Relaxed structures: Sc5RhAg4

Films of Sc5RhAg4 with (101) faces were cut to different thicknesses. Each has the bulk's composition, and bare surfaces. Indices refer to the conventional cell of the ordered crystal (P4/mmm). The in-plane lattice was held at the bulk's, and all atoms relaxed.

The (101) surface of Sc5RhAg4 (P4/mmm), 6.5 Å film, relaxed in r2SCAN:
20
Lattice="17.4159 0 0 0 3.3507 0 0 0 18.9128" pbc="T T F"
Ag 1.603 1.675 6.492
Sc 9.641 0 6.854
Ag 4.536 1.675 6.886
Sc 13.3 0 7.345
Sc 16.941 0 7.797
Rh 8.388 1.675 8.205
Sc 2.795 0 8.471
Ag 11.312 1.675 8.486
Sc 6.269 0 8.682
Ag 14.97 1.675 8.908
Ag 0.564 1.675 10.005
Sc 9.265 0 10.231
Sc 12.739 0 10.442
Ag 4.222 1.675 10.426
Rh 7.146 1.675 10.708
Sc 16.009 0 11.115
Sc 2.234 0 11.568
Ag 10.998 1.675 12.027
Sc 5.893 0 12.058
Ag 13.931 1.675 12.42

The (101) surface of Sc5RhAg4 (P4/mmm), 6.5 Å film, relaxed in PBEsol:
20
Lattice="17.2655 0 0 0 3.3189 0 0 0 18.9128" pbc="T T F"
Ag 1.585 1.659 6.525
Sc 9.568 0 6.864
Ag 4.48 1.659 6.921
Sc 13.189 0 7.367
Sc 16.785 0 7.793
Rh 8.325 1.659 8.223
Sc 2.761 0 8.482
Ag 11.204 1.659 8.515
Sc 6.206 0 8.677
Ag 14.844 1.659 8.945
Ag 0.556 1.659 9.967
Sc 9.193 0 10.236
Sc 12.639 0 10.431
Ag 4.196 1.659 10.398
Rh 7.075 1.659 10.69
Sc 15.881 0 11.12
Sc 2.211 0 11.546
Sc 5.832 0 12.049
Ag 10.92 1.659 11.991
Ag 13.815 1.659 12.388

The (101) surface of Sc5RhAg4 (P4/mmm), 9.7 Å film, relaxed in r2SCAN:
30
Lattice="17.4159 0 0 0 3.3507 0 0 0 22.1579" pbc="T T F"
Ag 1.64 1.675 6.373
Sc 9.546 0 6.804
Ag 4.781 1.675 7.035
Sc 13.285 0 7.267
Sc 16.883 0 7.641
Rh 8.22 1.675 8.151
Sc 2.776 0 8.355
Ag 11.305 1.675 8.438
Sc 6.288 0 8.949
Ag 14.951 1.675 8.92
Ag 0.722 1.675 9.684
Sc 9.307 0 10.016
Ag 4.077 1.675 10.308
Sc 12.806 0 10.459
Sc 16.161 0 11.079
Rh 7.453 1.675 11.079
Sc 2.101 0 11.699
Ag 10.83 1.675 11.85
Sc 5.6 0 12.142
Ag 14.185 1.675 12.474
Sc 8.618 0 13.209
Ag 17.372 1.675 13.238
Ag 3.602 1.675 13.72
Sc 12.131 0 13.803
Rh 6.686 1.675 14.007
Sc 15.439 0 14.517
Sc 1.622 0 14.891
Ag 10.125 1.675 15.123
Sc 5.36 0 15.354
Ag 13.267 1.675 15.785

The (101) surface of Sc5RhAg4 (P4/mmm), 9.7 Å film, relaxed in PBEsol:
30
Lattice="17.2655 0 0 0 3.3189 0 0 0 22.1579" pbc="T T F"
Ag 1.652 1.659 6.443
Sc 9.465 0 6.82
Ag 4.759 1.659 7.097
Sc 13.186 0 7.3
Sc 16.76 0 7.661
Rh 8.136 1.659 8.164
Sc 2.777 0 8.394
Ag 11.196 1.659 8.466
Ag 14.842 1.659 8.949
Sc 6.216 0 8.995
Ag 0.723 1.659 9.698
Sc 9.227 0 10
Sc 12.707 0 10.443
Ag 4.027 1.659 10.358
Sc 16.022 0 11.079
Rh 7.389 1.659 11.079
Sc 2.071 0 11.714
Ag 10.751 1.659 11.8
Sc 5.551 0 12.157
Ag 14.055 1.659 12.46
Sc 8.562 0 13.163
Ag 17.201 1.659 13.209
Ag 3.582 1.659 13.692
Sc 12.001 0 13.764
Rh 6.642 1.659 13.994
Sc 15.283 0 14.497
Sc 1.592 0 14.858
Ag 10.019 1.659 15.061
Sc 5.314 0 15.338
Ag 13.126 1.659 15.714

The (101) surface of Sc5RhAg4 (P4/mmm), 13.0 Å film, relaxed in r2SCAN:
40
Lattice="17.4159 0 0 0 3.3507 0 0 0 25.403" pbc="T T F"
Ag 1.765 1.675 6.381
Sc 9.453 0 6.762
Ag 4.962 1.675 7.143
Sc 13.271 0 7.2
Sc 16.969 0 7.568
Rh 8.188 1.675 8.163
Ag 11.284 1.675 8.346
Sc 2.864 0 8.386
Ag 14.984 1.675 8.735
Sc 6.32 0 9.102
Ag 0.675 1.675 9.692
Sc 9.373 0 9.96
Sc 12.825 0 10.377
Ag 4.202 1.675 10.411
Sc 16.075 0 10.958
Rh 7.444 1.675 11.144
Sc 2.101 0 11.604
Ag 10.881 1.675 11.847
Sc 5.628 0 12.341
Ag 14.181 1.675 12.517
Ag 0.098 1.675 12.886
Sc 8.651 0 13.062
Ag 3.398 1.675 13.556
Sc 12.178 0 13.799
Rh 6.835 1.675 14.259
Sc 15.62 0 14.445
Sc 1.455 0 15.026
Ag 10.077 1.675 14.992
Sc 4.907 0 15.443
Ag 13.605 1.675 15.711
Sc 7.96 0 16.301
Ag 16.711 1.675 16.668
Sc 11.416 0 17.017
Ag 2.995 1.675 17.057
Rh 6.091 1.675 17.24
Sc 14.726 0 17.835
Sc 1.009 0 18.203
Ag 9.318 1.675 18.26
Sc 4.827 0 18.641
Ag 12.515 1.675 19.022

The (101) surface of Sc5RhAg4 (P4/mmm), 13.0 Å film, relaxed in PBEsol:
40
Lattice="17.2655 0 0 0 3.3189 0 0 0 25.403" pbc="T T F"
Ag 1.763 1.659 6.468
Sc 9.379 0 6.796
Sc 13.163 0 7.249
Ag 4.9 1.659 7.199
Sc 16.827 0 7.601
Rh 8.115 1.659 8.199
Sc 2.85 0 8.442
Ag 11.179 1.659 8.393
Ag 14.861 1.659 8.796
Sc 6.246 0 9.133
Ag 0.664 1.659 9.708
Sc 9.287 0 9.975
Sc 12.717 0 10.386
Ag 4.171 1.659 10.453
Sc 15.944 0 10.981
Rh 7.367 1.659 11.152
Sc 2.084 0 11.615
Ag 10.799 1.659 11.845
Sc 5.574 0 12.362
Ag 14.047 1.659 12.504
Ag 0.109 1.659 12.899
Sc 8.582 0 13.041
Ag 3.357 1.659 13.558
Sc 12.072 0 13.788
Rh 6.79 1.659 14.251
Sc 15.478 0 14.421
Sc 1.44 0 15.017
Ag 9.985 1.659 14.95
Sc 4.869 0 15.428
Ag 13.492 1.659 15.695
Sc 7.91 0 16.27
Ag 16.561 1.659 16.607
Sc 11.307 0 16.961
Ag 2.978 1.659 17.01
Rh 6.041 1.659 17.204
Sc 14.594 0 17.802
Sc 0.993 0 18.154
Ag 9.256 1.659 18.203
Sc 4.777 0 18.607
Ag 12.394 1.659 18.935
